Relaxed structures: PtSeO4

In PtSeO4, a fraction x of the Se atoms was replaced by S. Every composition used one cell of 24 atoms with 4 of these sites, and the atoms and the lattice relaxed.

PtSeO4 (Cmcm), relaxed in r2SCAN+D3(BJ):
{"group": "Cmcm", "cell": {"a": 6.497, "b": 6.774, "c": 6.435}, "sites": [["O", "8f", 0, 0.2923, 0.0372], ["O", "8g", 0.1846, 0.0468, 0.75], ["Pt", "4a", 0, 0, 0], ["Se", "4c", 0, 0.4405, 0.25]]}

PtSeO4 (Cmcm), relaxed in PBE0-1/3:
{"group": "Cmcm", "cell": {"a": 6.473, "b": 6.865, "c": 6.335}, "sites": [["O", "8f", 0, 0.2863, 0.038], ["O", "8g", 0.1857, 0.0401, 0.75], ["Pt", "4a", 0, 0, 0], ["Se", "4c", 0, 0.4313, 0.25]]}

Pt4Se3SO16 (Imm2), unstable to distortion according to a learned potential, relaxed in PBEsol:
{"group": "Imm2", "cell": {"a": 6.493, "b": 12.794, "c": 6.769}, "sites": [["O", "4c", 0.1849, 0, 0.9528], ["O", "4c", 0.1856, 0.5, 0.9496], ["O", "4d", 0, 0.098, 0.2952], ["O", "4d", 0, 0.1415, 0.7112], ["O", "4d", 0, 0.3584, 0.7064], ["O", "4d", 0, 0.3918, 0.2919], ["O", "8e", 0.1841, 0.2497, 0.0503], ["Pt", "4d", 0, 0.1246, 0.0001], ["Pt", "4d", 0, 0.3756, 0.9996], ["S", "2a", 0, 0, 0.4228], ["Se", "2b", 0, 0.5, 0.4423], ["Se", "4d", 0, 0.2488, 0.5602]]}

Pt4Se3SO16 (Imm2), unstable to distortion according to a learned potential, relaxed in r2SCAN:
{"group": "Imm2", "cell": {"a": 6.513, "b": 12.798, "c": 6.873}, "sites": [["O", "4c", 0.1858, 0, 0.9552], ["O", "4c", 0.1861, 0.5, 0.9525], ["O", "4d", 0, 0.0973, 0.2923], ["O", "4d", 0, 0.1422, 0.7143], ["O", "4d", 0, 0.3571, 0.7094], ["O", "4d", 0, 0.3929, 0.2883], ["O", "8e", 0.1852, 0.2497, 0.0481], ["Pt", "4d", 0, 0.1246, 0], ["Pt", "4d", 0, 0.3757, 0.9994], ["S", "2a", 0, 0, 0.4158], ["Se", "2b", 0, 0.5, 0.4335], ["Se", "4d", 0, 0.2486, 0.5679]]}

Pt4Se3SO16 (Imm2), unstable to distortion according to a learned potential, relaxed in r2SCAN+D3(BJ):
{"group": "Imm2", "cell": {"a": 6.479, "b": 12.798, "c": 6.796}, "sites": [["O", "4c", 0.1857, 0, 0.9528], ["O", "4c", 0.1864, 0.5, 0.9513], ["O", "4d", 0, 0.0972, 0.2945], ["O", "4d", 0, 0.1423, 0.7116], ["O", "4d", 0, 0.3568, 0.7072], ["O", "4d", 0, 0.3931, 0.291], ["O", "8e", 0.1851, 0.2496, 0.0499], ["Pt", "4d", 0, 0.1246, 0.9998], ["Pt", "4d", 0, 0.3756, 0.9996], ["S", "2a", 0, 0, 0.42], ["Se", "2b", 0, 0.5, 0.4386], ["Se", "4d", 0, 0.2486, 0.5631]]}

Pt4Se3SO16 (Imm2), unstable to distortion according to a learned potential, relaxed in PBE0-1/3:
{"group": "Imm2", "cell": {"a": 6.456, "b": 12.606, "c": 6.879}, "sites": [["O", "4c", 0.1865, 0, 0.0405], ["O", "4c", 0.1873, 0.5, 0.0425], ["O", "4d", 0, 0.097, 0.711], ["O", "4d", 0, 0.143, 0.2817], ["O", "4d", 0, 0.3563, 0.2873], ["O", "4d", 0, 0.3936, 0.7152], ["O", "8e", 0.1863, 0.2497, 0.9569], ["Pt", "4d", 0, 0.1246, 0.9996], ["Pt", "4d", 0, 0.3757, 0.0009], ["S", "2a", 0, 0, 0.5874], ["Se", "2b", 0, 0.5, 0.5703], ["Se", "4d", 0, 0.2485, 0.4286]]}

Pt2SeSO8 (Amm2), relaxed in HSE06:
{"group": "Amm2", "cell": {"a": 6.301, "b": 6.472, "c": 6.956}, "sites": [["O", "4c", 0.216, 0, 0.2819], ["O", "4c", 0.3046, 0, 0.7134], ["O", "4d", 0, 0.1868, 0.9547], ["O", "4e", 0.5, 0.1885, 0.042], ["Pt", "4c", 0.2523, 0, 0.0006], ["S", "2b", 0.5, 0, 0.5914], ["Se", "2a", 0, 0, 0.4233]]}

Pt2SeSO8 (Amm2), relaxed in PBEsol:
{"group": "Amm2", "cell": {"a": 6.36, "b": 6.464, "c": 6.812}, "sites": [["O", "4c", 0.2189, 0, 0.2887], ["O", "4c", 0.3028, 0, 0.707], ["O", "4d", 0, 0.1844, 0.9464], ["O", "4e", 0.5, 0.1874, 0.05], ["Pt", "4c", 0.2521, 0, 0.0006], ["S", "2b", 0.5, 0, 0.5804], ["Se", "2a", 0, 0, 0.4344]]}

Pt2SeSO8 (Amm2), relaxed in r2SCAN:
{"group": "Amm2", "cell": {"a": 6.363, "b": 6.49, "c": 6.898}, "sites": [["O", "4c", 0.2167, 0, 0.2864], ["O", "4c", 0.3044, 0, 0.7095], ["O", "4d", 0, 0.1856, 0.949], ["O", "4e", 0.5, 0.1878, 0.0467], ["Pt", "4c", 0.2521, 0, 0.0008], ["S", "2b", 0.5, 0, 0.5865], ["Se", "2a", 0, 0, 0.4288]]}

Pt2SeSO8 (Amm2), relaxed in r2SCAN+D3(BJ):
{"group": "Amm2", "cell": {"a": 6.363, "b": 6.454, "c": 6.82}, "sites": [["O", "4c", 0.2164, 0, 0.289], ["O", "4c", 0.3046, 0, 0.707], ["O", "4d", 0, 0.1854, 0.9467], ["O", "4e", 0.5, 0.1879, 0.0488], ["Pt", "4c", 0.2521, 0, 0.0008], ["S", "2b", 0.5, 0, 0.582], ["Se", "2a", 0, 0, 0.4335]]}

Pt2SeSO8 (Amm2), relaxed in PBE0-1/3:
{"group": "Amm2", "cell": {"a": 6.274, "b": 6.434, "c": 6.893}, "sites": [["O", "4c", 0.2146, 0, 0.2828], ["O", "4c", 0.3053, 0, 0.7123], ["O", "4d", 0, 0.1868, 0.9539], ["O", "4e", 0.5, 0.1883, 0.0432], ["Pt", "4c", 0.2523, 0, 0.0005], ["S", "2b", 0.5, 0, 0.5888], ["Se", "2a", 0, 0, 0.4259]]}

Pt4SeS3O16 (Imm2), unstable to distortion according to a learned potential, relaxed in r2SCAN:
{"group": "Imm2", "cell": {"a": 6.459, "b": 12.674, "c": 6.885}, "sites": [["O", "4c", 0.1863, 0, 0.9472], ["O", "4c", 0.1874, 0.5, 0.9462], ["O", "4d", 0, 0.0987, 0.2899], ["O", "4d", 0, 0.1512, 0.7121], ["O", "4d", 0, 0.348, 0.7079], ["O", "4d", 0, 0.3914, 0.2862], ["O", "8e", 0.1883, 0.2498, 0.0509], ["Pt", "4d", 0, 0.1257, 0.0006], ["Pt", "4d", 0, 0.3746, 0.0003], ["S", "2a", 0, 0, 0.4121], ["S", "4d", 0, 0.2487, 0.5871], ["Se", "2b", 0, 0.5, 0.4294]]}

Pt4SeS3O16 (Imm2), unstable to distortion according to a learned potential, relaxed in r2SCAN+D3(BJ):
{"group": "Imm2", "cell": {"a": 6.423, "b": 12.671, "c": 6.808}, "sites": [["O", "4c", 0.1862, 0, 0.9451], ["O", "4c", 0.1876, 0.5, 0.9446], ["O", "4d", 0, 0.0987, 0.2924], ["O", "4d", 0, 0.151, 0.7096], ["O", "4d", 0, 0.3477, 0.7056], ["O", "4d", 0, 0.3915, 0.2888], ["O", "8e", 0.1885, 0.2498, 0.0524], ["Pt", "4d", 0, 0.1256, 0.0006], ["Pt", "4d", 0, 0.3746, 0.0003], ["S", "2a", 0, 0, 0.4163], ["S", "4d", 0, 0.2485, 0.583], ["Se", "2b", 0, 0.5, 0.434]]}

Pt4SeS3O16 (Imm2), unstable to distortion according to a learned potential, relaxed in PBE0-1/3:
{"group": "Imm2", "cell": {"a": 6.401, "b": 12.502, "c": 6.869}, "sites": [["O", "4c", 0.1871, 0, 0.0474], ["O", "4c", 0.1888, 0.5, 0.0491], ["O", "4d", 0, 0.0982, 0.7131], ["O", "4d", 0, 0.1517, 0.2843], ["O", "4d", 0, 0.3474, 0.2899], ["O", "4d", 0, 0.3925, 0.7173], ["O", "8e", 0.1891, 0.2499, 0.9535], ["Pt", "4d", 0, 0.1258, 0.9989], ["Pt", "4d", 0, 0.3746, 0.0005], ["S", "2a", 0, 0, 0.5898], ["S", "4d", 0, 0.2484, 0.4109], ["Se", "2b", 0, 0.5, 0.5733]]}

PtSO4 (Cmcm), relaxed in HSE06:
{"group": "Cmcm", "cell": {"a": 6.405, "b": 6.913, "c": 6.253}, "sites": [["O", "8f", 0, 0.2854, 0.0525], ["O", "8g", 0.1895, 0.0496, 0.75], ["Pt", "4a", 0, 0, 0], ["S", "4c", 0, 0.4079, 0.25]]}

PtSO4 (Cmcm), relaxed in PBEsol:
{"group": "Cmcm", "cell": {"a": 6.384, "b": 6.824, "c": 6.3}, "sites": [["O", "8f", 0, 0.2907, 0.0499], ["O", "8g", 0.1886, 0.0574, 0.75], ["Pt", "4a", 0, 0, 0], ["S", "4c", 0, 0.4155, 0.25]]}

PtSO4 (Cmcm), relaxed in r2SCAN:
{"group": "Cmcm", "cell": {"a": 6.422, "b": 6.871, "c": 6.31}, "sites": [["O", "8f", 0, 0.2897, 0.0519], ["O", "8g", 0.1887, 0.0547, 0.75], ["Pt", "4a", 0, 0, 0], ["S", "4c", 0, 0.4123, 0.25]]}

PtSO4 (Cmcm), relaxed in r2SCAN+D3(BJ):
{"group": "Cmcm", "cell": {"a": 6.383, "b": 6.797, "c": 6.308}, "sites": [["O", "8f", 0, 0.292, 0.0518], ["O", "8g", 0.1889, 0.0565, 0.75], ["Pt", "4a", 0, 0, 0], ["S", "4c", 0, 0.4163, 0.25]]}

PtSO4 (Cmcm), relaxed in PBE0-1/3:
{"group": "Cmcm", "cell": {"a": 6.36, "b": 6.843, "c": 6.228}, "sites": [["O", "8f", 0, 0.2867, 0.0532], ["O", "8g", 0.1897, 0.0503, 0.75], ["Pt", "4a", 0, 0, 0], ["S", "4c", 0, 0.4108, 0.25]]}
